Relaxed structures: Ta2SnPbS4

In Ta2SnPbS4, every Pb atom was replaced by In or Hf. Each began in the structure of Ta2SnPbS4, and the atoms and the lattice relaxed within its symmetry.

Ta2SnPbS4 (P-6m2), relaxed in PBEsol (VASP):
{"group": "P-6m2", "cell": {"a": 3.305, "c": 35.224}, "sites": [["Pb", "2g", 0, 0, 0.1264], ["S", "2g", 0, 0, 0.044], ["S", "2g", 0, 0, 0.2091], ["S", "2g", 0, 0, 0.2972], ["S", "2g", 0, 0, 0.4559], ["Sn", "2g", 0, 0, 0.3764], ["Ta", "1e", "2/3", "1/3", 0], ["Ta", "1f", "2/3", "1/3", 0.5], ["Ta", "2h", "1/3", "2/3", 0.2532]]}
